Relaxed structures: Zr6C2N

In Zr6C2N, one Zr atom in 18 was replaced by Ti, Nb or Hf. All runs used one cell of 27 atoms, in which the atoms and the lattice relaxed.

Ti substituting for Zr in Zr6C2N (P-31m), 1 in 18, relaxed in r2SCAN (doubtful: the cells may differ in a second way, such as a distortion that only some of them made, so their differences needn't come from the stated change):
27
Lattice="2.9997 -4.9141 -5.43 -5.627 0 -5.2331 2.9997 4.9141 -5.43" pbc="T T T"
Zr 4.064 0 -12.106
Zr -1.711 -3.281 -11.955
Zr 1.166 -1.639 -12.024
Zr 1.166 1.639 -12.024
Zr -1.711 3.281 -11.955
Zr -1.676 0 -11.929
N 0.245 0 -10.722
C -2.622 -1.644 -10.647
C -2.622 1.644 -10.647
Zr 2.172 0 -9.518
Zr -0.669 -1.652 -9.431
Zr -0.669 1.652 -9.431
Zr 1.055 -1.627 -6.637
Zr -1.796 0 -6.593
Zr 1.055 1.627 -6.637
C 0.125 -3.274 -5.363
C 0.125 3.274 -5.363
C -2.772 -1.601 -5.283
N 0.12 0 -5.349
C -2.772 1.601 -5.283
N -5.591 0 -5.224
Ti -3.694 0 -4.171
Zr 2.094 -3.303 -4.132
Zr -0.823 -1.624 -4.064
Zr 2.054 0 -4.132
Zr -0.823 1.624 -4.064
Zr 2.094 3.303 -4.132

Ti substituting for Zr in Zr6C2N (P-31m), 1 in 18, relaxed in PBEsol:
27
Lattice="2.9773 -4.8578 -5.3971 -5.5449 0 -5.1792 2.9773 4.8578 -5.3971" pbc="T T T"
Zr 4.039 0 -12.032
Zr -1.663 -3.244 -11.867
Zr 1.181 -1.617 -11.94
Zr 1.181 1.617 -11.94
Zr -1.663 3.244 -11.867
Zr -1.631 0 -11.842
C -2.564 -1.624 -10.56
N 0.269 0 -10.638
C -2.564 1.624 -10.56
Zr -0.633 -1.633 -9.353
Zr 2.177 0 -9.442
Zr -0.633 1.633 -9.353
Zr 1.054 -1.607 -6.597
Zr 1.054 1.607 -6.597
Zr -1.761 0 -6.545
C 0.139 -3.235 -5.32
N 0.134 0 -5.31
C 0.139 3.235 -5.32
C -2.723 -1.585 -5.239
N -5.512 0 -5.173
C -2.723 1.585 -5.239
Zr 2.084 -3.267 -4.102
Ti -3.635 0 -4.128
Zr 2.043 0 -4.101
Zr 2.084 3.267 -4.102
Zr -0.797 -1.603 -4.025
Zr -0.797 1.603 -4.025

Ti substituting for Zr in Zr6C2N (P-31m), 1 in 18, relaxed in HSE06 (doubtful: the cells may differ in a second way, such as a distortion that only some of them made, so their differences needn't come from the stated change):
27
Lattice="2.997 -4.8932 -5.4214 -5.6009 0 -5.2131 2.997 4.8932 -5.4214" pbc="T T T"
Zr 4.07 0 -12.067
Zr 1.174 -1.635 -11.989
Zr 1.174 1.635 -11.989
Zr -1.692 -3.263 -11.912
Zr -1.655 0 -11.885
Zr -1.692 3.263 -11.912
N 0.26 0 -10.701
C -2.598 -1.636 -10.617
C -2.598 1.636 -10.617
Zr 2.176 0 -9.509
Zr -0.653 -1.646 -9.421
Zr -0.653 1.646 -9.421
Zr 1.063 -1.622 -6.613
Zr -1.782 0 -6.569
Zr 1.063 1.622 -6.613
C 0.131 -3.26 -5.351
C 0.131 3.26 -5.351
C -2.758 -1.589 -5.267
N 0.128 0 -5.339
C -2.758 1.589 -5.267
N -5.558 0 -5.199
Ti -3.676 0 -4.166
Zr 2.096 -3.287 -4.134
Zr -0.816 -1.616 -4.066
Zr 2.057 0 -4.135
Zr -0.816 1.616 -4.066
Zr 2.096 3.287 -4.134

Ti substituting for Zr in Zr6C2N (P-31m), 1 in 18, relaxed in HSE12s (doubtful: the cells may differ in a second way, such as a distortion that only some of them made, so their differences needn't come from the stated change):
27
Lattice="2.9823 -4.8943 -5.4171 -5.6073 0 -5.2277 2.9823 4.8943 -5.4171" pbc="T T T"
Zr 4.044 0 -12.062
Zr 1.151 -1.636 -11.988
Zr 1.151 1.636 -11.988
Zr -1.713 -3.263 -11.923
Zr -1.674 0 -11.894
Zr -1.713 3.263 -11.923
N 0.236 0 -10.703
C -2.62 -1.637 -10.629
C -2.62 1.637 -10.629
Zr 2.151 0 -9.509
Zr -0.679 -1.646 -9.426
Zr -0.679 1.646 -9.426
Zr 1.049 -1.622 -6.611
Zr -1.788 0 -6.574
Zr 1.049 1.622 -6.611
C 0.119 -3.261 -5.353
C 0.119 3.261 -5.353
C -2.769 -1.586 -5.273
N 0.116 0 -5.34
C -2.769 1.586 -5.273
N -5.56 0 -5.214
Ti -3.688 0 -4.18
Zr 2.081 -3.289 -4.135
Zr -0.827 -1.615 -4.071
Zr 2.041 0 -4.135
Zr -0.827 1.615 -4.071
Zr 2.081 3.289 -4.135

Nb substituting for Zr in Zr6C2N (P-31m), 1 in 18, relaxed in r2SCAN (doubtful: the cells may differ in a second way, such as a distortion that only some of them made, so their differences needn't come from the stated change):
27
Lattice="2.9909 -4.9173 -5.4143 -5.6438 0 -5.2345 2.9909 4.9173 -5.4143" pbc="T T T"
Zr 4.032 0 -12.096
Zr 1.152 -1.632 -12.016
Zr 1.152 1.632 -12.016
Zr -1.735 -3.285 -11.934
Zr -1.706 0 -11.914
Zr -1.735 3.285 -11.934
N 0.222 0 -10.712
C -2.65 -1.643 -10.636
C -2.65 1.643 -10.636
Zr 2.147 0 -9.491
Zr -0.698 -1.644 -9.411
Zr -0.698 1.644 -9.411
Zr 1.048 -1.625 -6.631
Zr -1.802 0 -6.593
Zr 1.048 1.625 -6.631
C 0.113 -3.278 -5.361
C 0.113 3.278 -5.361
C -2.783 -1.608 -5.276
N 0.111 0 -5.345
C -2.783 1.608 -5.276
N -5.618 0 -5.227
Zr 2.075 -3.301 -4.117
Zr -0.83 -1.627 -4.054
Nb -3.689 0 -4.099
Zr 2.044 0 -4.111
Zr -0.83 1.627 -4.054
Zr 2.075 3.301 -4.117

Nb substituting for Zr in Zr6C2N (P-31m), 1 in 18, relaxed in PBEsol:
27
Lattice="2.8396 -4.887 -5.3182 -5.6398 0 -5.2972 2.8396 4.887 -5.3182" pbc="T T T"
Zr -1.872 -3.266 -11.884
Zr 0.961 -1.616 -11.909
Zr -1.852 0 -11.867
Zr 3.786 0 -11.932
Zr 0.961 1.616 -11.909
Zr -1.872 3.266 -11.884
C -2.799 -1.631 -10.604
N 0.024 0 -10.624
C -2.799 1.631 -10.604
Zr 1.897 0 -9.366
Zr -0.903 -1.633 -9.345
Zr -0.903 1.633 -9.345
Zr 0.95 -1.611 -6.565
Zr -1.853 0 -6.581
Zr 0.95 1.611 -6.565
C 0.014 -3.258 -5.316
C -2.829 -1.599 -5.287
N -5.614 0 -5.293
N 0.011 0 -5.301
C -2.829 1.599 -5.287
C 0.014 3.258 -5.316
Nb -3.749 0 -4.121
Zr 1.919 -3.284 -4.045
Zr -0.933 -1.615 -4.035
Zr 1.888 0 -4.03
Zr -0.933 1.615 -4.035
Zr 1.919 3.284 -4.045

Nb substituting for Zr in Zr6C2N (P-31m), 1 in 18, relaxed in HSE06 (doubtful: the cells may differ in a second way, such as a distortion that only some of them made, so their differences needn't come from the stated change):
27
Lattice="2.9874 -4.9035 -5.4003 -5.6248 0 -5.2142 2.9874 4.9035 -5.4003" pbc="T T T"
Zr 1.158 -1.631 -11.971
Zr 4.034 0 -12.046
Zr 1.158 1.631 -11.971
Zr -1.728 -3.271 -11.879
Zr -1.694 0 -11.859
Zr -1.728 3.271 -11.879
N 0.23 0 -10.685
C -2.633 -1.639 -10.596
C -2.633 1.639 -10.596
Zr 2.143 0 -9.476
Zr -0.686 -1.639 -9.4
Zr -0.686 1.639 -9.4
Zr 1.056 -1.618 -6.592
Zr -1.787 0 -6.565
Zr 1.056 1.618 -6.592
C 0.118 -3.268 -5.342
C -2.773 -1.603 -5.267
N 0.115 0 -5.326
C -2.773 1.603 -5.267
C 0.118 3.268 -5.342
N -5.601 0 -5.206
Zr 2.074 -3.291 -4.116
Zr -0.831 -1.622 -4.053
Nb -3.674 0 -4.117
Zr 2.05 0 -4.11
Zr -0.831 1.622 -4.053
Zr 2.074 3.291 -4.116

Nb substituting for Zr in Zr6C2N (P-31m), 1 in 18, relaxed in HSE12s (doubtful: the cells may differ in a second way, such as a distortion that only some of them made, so their differences needn't come from the stated change):
27
Lattice="2.9733 -4.9047 -5.3965 -5.6302 0 -5.2282 2.9733 4.9047 -5.3965" pbc="T T T"
Zr 1.135 -1.632 -11.97
Zr 4.009 0 -12.044
Zr 1.135 1.632 -11.97
Zr -1.745 -3.272 -11.888
Zr -1.712 0 -11.867
Zr -1.745 3.272 -11.888
N 0.208 0 -10.688
C -2.654 -1.639 -10.608
C -2.654 1.639 -10.608
Zr 2.119 0 -9.477
Zr -0.71 -1.64 -9.405
Zr -0.71 1.64 -9.405
Zr 1.044 -1.619 -6.592
Zr -1.795 0 -6.568
Zr 1.044 1.619 -6.592
C 0.106 -3.269 -5.345
C -2.782 -1.601 -5.271
N 0.104 0 -5.329
C -2.782 1.601 -5.271
C 0.106 3.269 -5.345
N -5.604 0 -5.22
Zr 2.059 -3.293 -4.117
Zr -0.841 -1.622 -4.059
Nb -3.682 0 -4.127
Zr 2.033 0 -4.11
Zr -0.841 1.622 -4.059
Zr 2.059 3.293 -4.117

Hf substituting for Zr in Zr6C2N (P-31m), 1 in 18, relaxed in r2SCAN (doubtful: the cells may differ in a second way, such as a distortion that only some of them made, so their differences needn't come from the stated change):
27
Lattice="3.0018 -4.9334 -5.4361 -5.6543 0 -5.2507 3.0018 4.9334 -5.4361" pbc="T T T"
Zr 4.075 0 -12.096
Zr -1.729 -3.29 -11.981
Zr 1.16 -1.64 -12.044
Zr -1.698 0 -11.963
Zr 1.16 1.64 -12.044
Zr -1.729 3.29 -11.981
C -2.652 -1.645 -10.683
N 0.233 0 -10.749
C -2.652 1.645 -10.683
Zr -0.694 -1.643 -9.458
Zr 2.164 0 -9.533
Zr -0.694 1.643 -9.458
Zr 1.047 -1.638 -6.659
Zr 1.047 1.638 -6.659
Zr -1.812 0 -6.6
C 0.116 -3.287 -5.375
N 0.116 0 -5.371
C 0.116 3.287 -5.375
C -2.777 -1.633 -5.309
C -2.777 1.633 -5.309
N -5.635 0 -5.242
Zr 2.05 0 -4.15
Zr 2.078 -3.298 -4.141
Zr -0.818 -1.635 -4.082
Hf -3.726 0 -4.057
Zr -0.818 1.635 -4.082
Zr 2.078 3.298 -4.141

Hf substituting for Zr in Zr6C2N (P-31m), 1 in 18, relaxed in PBEsol:
27
Lattice="2.838 -4.9027 -5.3379 -5.6585 0 -5.3286 2.838 4.9027 -5.3379" pbc="T T T"
Zr -1.887 -3.274 -11.939
Zr 0.948 -1.624 -11.943
Zr -1.865 0 -11.926
Zr 3.801 0 -11.944
Zr 0.948 1.624 -11.943
Zr -1.887 3.274 -11.939
C -2.82 -1.634 -10.662
N 0.011 0 -10.668
C -2.82 1.634 -10.662
Zr -0.924 -1.63 -9.4
Zr 1.887 0 -9.409
Zr -0.924 1.63 -9.4
Zr 0.944 -1.622 -6.597
Zr -1.868 0 -6.604
Zr 0.944 1.622 -6.597
C 0.006 -3.267 -5.335
C -2.832 -1.625 -5.331
N -5.643 0 -5.323
N 0.006 0 -5.331
C -2.832 1.625 -5.331
C 0.006 3.267 -5.335
Zr 1.905 -3.281 -4.067
Zr -0.936 -1.621 -4.067
Hf -3.782 0 -4.089
Zr 1.882 0 -4.066
Zr -0.936 1.621 -4.067
Zr 1.905 3.281 -4.067

Hf substituting for Zr in Zr6C2N (P-31m), 1 in 18, relaxed in HSE06 (doubtful: the cells may differ in a second way, such as a distortion that only some of them made, so their differences needn't come from the stated change):
27
Lattice="3.0043 -4.9155 -5.4321 -5.6286 0 -5.2301 3.0043 4.9155 -5.4321" pbc="T T T"
Zr 4.086 0 -12.065
Zr 1.178 -1.635 -12.013
Zr 1.178 1.635 -12.013
Zr -1.703 -3.278 -11.942
Zr -1.674 0 -11.925
Zr -1.703 3.278 -11.942
C -2.624 -1.638 -10.659
N 0.253 0 -10.732
C -2.624 1.638 -10.659
Zr -0.671 -1.637 -9.454
Zr 2.178 0 -9.532
Zr -0.671 1.637 -9.454
Zr 1.055 -1.633 -6.637
Zr -1.798 0 -6.571
Zr 1.055 1.633 -6.637
C 0.127 -3.275 -5.365
N 0.127 0 -5.362
C 0.127 3.275 -5.365
C -2.757 -1.63 -5.297
C -2.757 1.63 -5.297
N -5.614 0 -5.222
Zr 2.083 -3.284 -4.15
Zr 2.056 0 -4.16
Zr 2.083 3.284 -4.15
Zr -0.805 -1.63 -4.087
Zr -0.805 1.63 -4.087
Hf -3.705 0 -4.045

Hf substituting for Zr in Zr6C2N (P-31m), 1 in 18, relaxed in HSE12s (doubtful: the cells may differ in a second way, such as a distortion that only some of them made, so their differences needn't come from the stated change):
27
Lattice="2.9901 -4.9176 -5.4277 -5.636 0 -5.2447 2.9901 4.9176 -5.4277" pbc="T T T"
Zr 4.06 0 -12.06
Zr 1.155 -1.635 -12.012
Zr 1.155 1.635 -12.012
Zr -1.723 -3.28 -11.949
Zr -1.694 0 -11.933
Zr -1.723 3.28 -11.949
C -2.645 -1.639 -10.67
N 0.23 0 -10.735
C -2.645 1.639 -10.67
Zr -0.696 -1.637 -9.46
Zr 2.152 0 -9.533
Zr -0.696 1.637 -9.46
Zr 1.043 -1.633 -6.635
Zr -1.807 0 -6.575
Zr 1.043 1.633 -6.635
C 0.115 -3.277 -5.368
N 0.115 0 -5.364
C 0.115 3.277 -5.368
C -2.766 -1.632 -5.304
C -2.766 1.632 -5.304
N -5.622 0 -5.238
Zr 2.067 -3.285 -4.151
Zr 2.04 0 -4.16
Zr 2.067 3.285 -4.151
Zr -0.817 -1.631 -4.092
Hf -3.716 0 -4.054
Zr -0.817 1.631 -4.092
